Relaxed structures: FeMoSi2

Biaxial strain was applied to FeMoSi2 in the (001) plane. Positive strain is tensile. Indices refer to the conventional cell of the ordered crystal (P21). The atoms and the rest of the lattice relaxed, so that the only stress is the imposed one.

FeMoSi2 (P21), -1% biaxial strain in the (001) plane, spin-polarized, relaxed in PBEsol (VASP):
{"group": "P2_1", "cell": {"a": 4.606, "b": 4.576, "c": 4.733, "beta": 91.27}, "sites": [["Fe", "2a", 0.1127, 0.8624, 0.8589], ["Mo", "2a", 0.3942, 0.6327, 0.3725], ["Si", "2a", 0.086, 0.3537, 0.6849], ["Si", "2a", 0.3979, 0.1512, 0.1319]]}

FeMoSi2 (P21), +1% biaxial strain in the (001) plane, spin-polarized, relaxed in PBEsol (VASP):
{"group": "P2_1", "cell": {"a": 4.636, "b": 4.669, "c": 4.699, "beta": 91.06}, "sites": [["Fe", "2a", 0.1427, 0.137, 0.8855], ["Mo", "2a", 0.3699, 0.8651, 0.3909], ["Si", "2a", 0.135, 0.3463, 0.392], ["Si", "2a", 0.3194, 0.6516, 0.9111]]}

FeMoSi2 (P21), +2% biaxial strain in the (001) plane, spin-polarized, relaxed in PBEsol (VASP):
{"group": "P2_1", "cell": {"a": 4.594, "b": 4.715, "c": 4.746, "beta": 90.95}, "sites": [["Fe", "2a", 0.1432, 0.1364, 0.8846], ["Mo", "2a", 0.3686, 0.8643, 0.3892], ["Si", "2a", 0.1369, 0.3454, 0.3891], ["Si", "2a", 0.3212, 0.654, 0.9098]]}

FeMoSi2 (P21), +2% biaxial strain in the (001) plane, other dimensions held, spin-polarized, relaxed in PBEsol (VASP):
{"group": "P2_1", "cell": {"a": 4.682, "b": 4.715, "c": 4.746, "beta": 91.18}, "sites": [["Fe", "2a", 0.1409, 0.1356, 0.8842], ["Mo", "2a", 0.3706, 0.8661, 0.3899], ["Si", "2a", 0.1353, 0.3463, 0.3934], ["Si", "2a", 0.3192, 0.6521, 0.911]]}
